Crystal record: LaTi2Zn (P4mm)

This crystal was built from LaSc2Zn (P4mm) by replacing Sc by Ti.

We optimised the atoms and lattice with plane-wave PBEsol in our DFT code, keeping the symmetry. For comparison we relaxed it with the hybrid HSE06 (our DFT code).

Computing times, on virtual CPUs of a shared AMD EPYC server
Method | k-points | One run
PBEsol (our DFT code) | 12×12×5 | 32 s on 1 CPU
r2SCAN (our DFT code) | 12×12×5 | 45 s on 1 CPU
HSE06 (our DFT code) | 10×10×4 | 90 s on 2 CPUs
HSE03+SOC (our DFT code) | 10×10×4 | 1.8 min on 12 CPUs
One run is the wall time to compute the 4-atom cell from scratch, at fixed geometry with those k-points, plus any analysis of its bands, orbitals and charges, which differs between methods.

The plasma energy is the unscreened one, from the bands' slopes on the Fermi surface, which was sampled on a fine grid of its own, and not on the k-mesh. It is not the plasmon's energy, which is shifted by transitions between bands. Among metals that have been measured, Drude fits to optical data mostly come within 10% of such values for simple and noble metals. They are up to about 40% lower for transition metals and their compounds, and lower still for strongly correlated ones. The mean over directions is a root mean square. The product ρλ of resistivity and mean free path follows from the Fermi surface alone, which was sampled on a fine grid of its own, and not on the k-mesh. It assumes one mean free path λ for all electrons, and gives neither ρ nor λ by itself. The smaller it is, the less resistivity a thin film's or wire's surfaces add. As a guide to real films it is rough: among metals that have been measured, fits to resistivity against thickness match it for some, and are larger for most, at times tenfold. The mean over directions is a harmonic one, and can be far from the value in any one direction: here the values in the basal plane and along c differ by a factor of up to 1.8. HSE06 tends to make a metal's bands too wide and its moments too large, so a GGA is often nearer to measurement.

The crystal is tetragonal (P4mm). Its primitive cell in POSCAR format:
LaTi2Zn
1.0
3.0822 0 0
0 3.0822 0
0 0 8.3671
Ti Zn La
2 1 1
Direct
0 0 0.461
0.5 0.5 0.6669
0.5 0.5 0.2652
0 0 0.9882

Property | Method and value
Formation energy (eV/atom) | PBEsol gives 0.018, HSE06 gives 0.043
Volume per atom (Å³) | PBEsol gives 19.87, HSE06 gives 20.85
Drude plasma energy (mean over directions), in eV | PBEsol gives 4.27
Resistivity times mean free path, ρλ (mean over directions), in 10⁻¹⁶ Ω m² | PBEsol gives 9.5

It has no band gap in PBEsol, and the states at the Fermi level are mainly Ti d and La d. It has none in HSE06 or HSE03+SOC either.

At 0 K, PBEsol finds an imaginary vibration in a supercell of 128 atoms, which may only come from too few k-points, though PBEsol in the program VASP finds no imaginary vibration at the zone centre.